Relaxed structures: TiPt2Zn2

Films of TiPt2Zn2 with (001) faces were cut to different thicknesses. Each has the bulk's composition, and bare surfaces. Indices refer to the conventional cell of the ordered crystal (C2/m). On the tetragonal axes of the simpler crystal in which Zn and Pt aren't told apart, (001) is of the type {110}. The in-plane lattice was held at the bulk's, and all atoms relaxed.

The (001) surface of TiPt2Zn2 (C2/m), 4.4 Å film, relaxed in r2SCAN:
5
Lattice="3.8865 0 0 -1.9433 4.2077 0 0 0 16.5354" pbc="T T F"
Zn 0 1.028 6.565
Pt 1.943 2.686 7.34
Ti 0 4.19 8.268
Pt 0 1.486 9.195
Zn 1.943 3.144 9.971

The (001) surface of TiPt2Zn2 (C2/m), 4.4 Å film, relaxed in PBEsol:
5
Lattice="3.8748 0 0 -1.9374 4.2047 0 0 0 16.5354" pbc="T T F"
Zn 0 1.004 6.569
Pt 1.937 2.671 7.372
Ti 0 4.187 8.268
Pt 0 1.497 9.164
Zn 1.937 3.164 9.966

The (001) surface of TiPt2Zn2 (C2/m), 8.8 Å film, relaxed in r2SCAN:
10
Lattice="3.8865 0 0 -1.9433 4.2077 0 0 0 20.9529" pbc="T T F"
Zn 0 1.132 6.478
Pt 1.943 2.705 7.435
Ti 1.943 0.011 8.088
Pt 0 1.568 9.142
Zn 1.943 3.308 10.062
Zn 1.943 0.845 10.891
Pt 0 2.585 11.811
Ti 1.943 4.142 12.865
Pt 1.943 1.448 13.518
Zn 0 3.022 14.475

The (001) surface of TiPt2Zn2 (C2/m), 8.8 Å film, relaxed in PBEsol:
10
Lattice="3.8748 0 0 -1.9374 4.2047 0 0 0 20.9529" pbc="T T F"
Zn 0 1.109 6.52
Pt 1.937 2.696 7.478
Ti 1.937 0.013 8.118
Pt 0 1.576 9.158
Zn 1.937 3.313 10.069
Zn 1.937 0.837 10.884
Pt 0 2.575 11.795
Ti 1.937 4.137 12.835
Pt 1.937 1.455 13.475
Zn 0 3.042 14.433
